Crystal record: CuSbF4 (R-3m)

The starting structure is that of HgF2 (Fm-3m), with Hg replaced by equal parts of Cu and Sb in one ordered arrangement.

We optimised the atoms and lattice with plane-wave r2SCAN in VASP, keeping the symmetry. We then ran the hybrid HSE03 (VASP) and PBEsol+U (VASP; U = 7 eV on Cu d) on the result. For comparison we relaxed it with PBE (Quantum ESPRESSO).

Computing times, on virtual CPUs of a shared server
Method | k-points | One run
r2SCAN (VASP) | 8×8×8 | not given
r2SCAN (GPAW) | 8×8×8 | 2.1 min on 8 CPUs
PBE (Quantum ESPRESSO) | 8×8×8 | not given
PBEsol+U (VASP) | 8×8×8 | not given
TPSS (VASP) | 8×8×8 | not given
HSE03 (VASP) | 4×4×4 | not given
One run is the wall time to compute the 6-atom cell from scratch, at fixed geometry with those k-points, plus any analysis of its bands, orbitals and charges, which differs between methods.

A machine-learned potential finds that this structure, once disturbed, distorts and gains at least 148 meV per atom.

The crystal is trigonal (R-3m). Its primitive cell in JSON:
{"lattice_angstrom": [[-1.9957, 3.4567, 0.0], [1.9957, 3.4567, 0.0], [-1.9957, -1.1522, -5.8197]], "species": ["F", "F", "F", "F", "Cu", "Sb"], "fractional": [[0.132, 0.736, 0.604], [0.3773, 0.2453, 0.868], [0.6227, 0.7547, 0.132], [0.868, 0.264, 0.396], [0.0, 0.0, 0.0], [0.5, 0.0, 0.5]]}

Cu has 8 F at 2.30 to 2.43 Å; Sb has 8 F at 2.14 to 2.38 Å.

At 0 K, the machine-learned potential SevenNet-0 finds it unstable against strain.

Method | Band gap (eV) | Formation energy (eV/atom) | Volume per atom (Å³) | Harmonic-mean electron mass (m_e)
r2SCAN | 1.16 | −1.834 | 13.38 | 1.148
HSE03 | 2.37 | n/a | n/a | n/a
PBE | 0.93 | −1.659 | 14.22 | 1.094
PBEsol+U | 2.70 | n/a | n/a | 1.222

In r2SCAN the gap is indirect; the valence edge is mainly Cu d; the conduction edge is mainly Sb p and F p.